HfZrWN3 (Imm2)

HfZrWN3 was modelled from HfZrTiN3 (Imm2; itself made from TiN by substitution) by replacing Ti by W.

How was it computed?
VASP relaxed the cell in PBE, with PBE PAW potentials (N, Zr_sv, Hf_pv, W_sv), a 520 eV cutoff, Gaussian smearing of 0.1 eV. A copy was also relaxed with the machine-learned potential PET-OMat-S.

Computing times, on virtual CPUs of a shared server
Method | k-points | One run
PBE (VASP) | 12×12×12 | 7.2 min on 2 CPUs
PET-OMat-S | n/a | under 1 s on 1 CPU
One run is the wall time to compute the 6-atom cell from scratch, at fixed geometry with those k-points, plus any analysis of its bands, orbitals and charges, which differs between methods.

The density of states is a broadened average over interpolated bands, and can be 20% or more from the value at the Fermi level itself.

Where are the atoms?
data_HfZrWN3
_symmetry_space_group_name_H-M 'Imm2'
_symmetry_Int_Tables_number 44
_cell_length_a 3.162
_cell_length_b 4.47
_cell_length_c 9.646
_cell_angle_alpha 90
_cell_angle_beta 90
_cell_angle_gamma 90
loop_
_atom_site_label
_atom_site_fract_x
_atom_site_fract_y
_atom_site_fract_z
N1 0.5 0 0.4943
N2 0 0.5 0.3479
N3 0.5 0 0.1605
W1 0 0 0.3178
Zr1 0 0 0.6781
Hf1 0 0 0.0014

What does the calculation predict?
Method | Formation energy (eV/atom) | Volume per atom (Å³) | Density of states at E_F (states/eV per atom)
PBE | −1.141 | 11.36 | 0.29
PET-OMat-S | −1.198 | 11.35 | n/a

It has no band gap in PBE.

What is known of its stability?
At 0 K, PET-OMat-S finds it unstable, with imaginary vibration at the zone centre (down to 77i cm⁻¹).